Orthorhombic V4Co4N from first principles

V4Co4N was derived from V4Fe4N (Imm2; itself made from Fe8N by substitution) by replacing Fe by Co.

We optimised the atoms and lattice with plane-wave PBEsol in Quantum ESPRESSO, keeping the symmetry. We then ran LDA (VASP) on the result. For comparison we relaxed it with the machine-learned potential PET-OMat-S.

Computing times, on virtual CPUs of a shared server
Method | k-points | One run
PBEsol (Quantum ESPRESSO) | 7×7×7 | 7.8 min on 8 CPUs
LDA (VASP) | 7×7×7 | not given
PET-OMat-S | n/a | under 1 s on 1 CPU
One run is the wall time to compute the 9-atom cell from scratch, at fixed geometry with those k-points, plus any analysis of its bands, orbitals and charges, which differs between methods.

A machine-learned potential finds that this structure, once disturbed, distorts and gains at least 12 meV per atom. The density of states is a broadened average over interpolated bands, and can be 20% or more from the value at the Fermi level itself. The spins were started parallel, and another order may lie lower.

The crystal is orthorhombic (Imm2). Its primitive cell in JSON:
{"lattice_angstrom": [[-2.8473, 3.1437, 2.6974], [2.8473, -3.1437, 2.6974], [2.8473, 3.1437, -2.6974]], "species": ["N", "V", "V", "V", "V", "Co", "Co", "Co", "Co"], "fractional": [[0.0012, 0.0012, 0.0], [0.7547, 0.4906, 0.2641], [0.2501, 0.4942, 0.2441], [0.2501, 0.006, 0.7559], [0.2266, 0.4906, 0.7359], [0.2975, 0.0056, 0.292], [0.7136, 0.0056, 0.708], [0.7531, 0.9739, 0.2208], [0.7531, 0.5323, 0.7792]]}

Method | Formation energy (eV/atom) | Spin moment per atom (μB) | Volume per atom (Å³) | Density of states at E_F (states/eV per atom)
PBEsol | −0.195 | 0.14 | 10.73 | 1.16
PET-OMat-S | −0.171 | n/a | 11.15 | n/a
LDA | n/a | 0.04 | n/a | 1.26

It has no band gap in PBEsol, and the states at the Fermi level are mainly Co d and V d.

At 0 K, PET-OMat-S finds it unstable, with imaginary vibration at the zone centre (down to 66i cm⁻¹).